Computed properties of MoVB4 (Immm)

MoVB4 was built from TaVB4 (Immm) by replacing Ta by Mo.

Method
Our DFT code relaxed the cell in r2SCAN, with our DFT code's soft PAW datasets, plane waves to 500 eV, Gaussian smearing of 0.1 eV. A copy was also relaxed with the hybrid HSE06 (our DFT code).

Computing times, on virtual CPUs of a shared AMD EPYC server
Method | k-points | One run
r2SCAN (our DFT code) | 13×13×13 | 59 s on 1 CPU
r2SCAN+SOC (our DFT code) | 13×13×13 | 2.1 min on 2 CPUs
HSE06 (our DFT code) | 11×11×11 | 40 s on 6 CPUs
HISS (our DFT code) | 11×11×11 | 44 s on 6 CPUs
One run is the wall time to compute the 6-atom cell from scratch, at fixed geometry with those k-points, plus any analysis of its bands, orbitals and charges, which differs between methods.

The plasma energy is the unscreened one, from the bands' slopes on the Fermi surface, which was sampled on a fine grid of its own, and not on the k-mesh. It is not the plasmon's energy, which is shifted by transitions between bands. Among metals that have been measured, Drude fits to optical data mostly come within 10% of such values for simple and noble metals. They are up to about 40% lower for transition metals and their compounds, and lower still for strongly correlated ones. The mean over directions is a root mean square. The product ρλ of resistivity and mean free path follows from the Fermi surface alone, which was sampled on a fine grid of its own, and not on the k-mesh. It assumes one mean free path λ for all electrons, and gives neither ρ nor λ by itself. The smaller it is, the less resistivity a thin film's or wire's surfaces add. As a guide to real films it is rough: among metals that have been measured, fits to resistivity against thickness match it for some, and are larger for most, at times tenfold. The mean over directions is a harmonic one. HSE06 tends to make a metal's bands too wide and its moments too large, so a GGA is often nearer to measurement.

Structure
data_MoVB4
_symmetry_space_group_name_H-M 'Immm'
_symmetry_Int_Tables_number 71
_cell_length_a 3.024
_cell_length_b 5.248
_cell_length_c 6.253
_cell_angle_alpha 90
_cell_angle_beta 90
_cell_angle_gamma 90
loop_
_atom_site_label
_atom_site_fract_x
_atom_site_fract_y
_atom_site_fract_z
B1 0 0.3338 0.2458
V1 0 0 0.5
Mo1 0 0 0

Properties
Formation energy (eV/atom): r2SCAN gives −0.518, HSE06 gives −0.538
Volume per atom (Å³): r2SCAN gives 8.27, HSE06 gives 8.14
Drude plasma energy (mean over directions), in eV: r2SCAN gives 6.29
Resistivity times mean free path, ρλ (mean over directions), in 10⁻¹⁶ Ω m²: r2SCAN gives 7.16

It has no band gap in r2SCAN, and the states at the Fermi level are mainly V d and Mo d. It has none in HSE06 or HISS either.

Stability
At 0 K, PBEsol in the program VASP finds no imaginary vibration at the zone centre, though the machine-learned potential PET-OMat-S finds it unstable, with imaginary vibration at the zone centre (down to 142i cm⁻¹).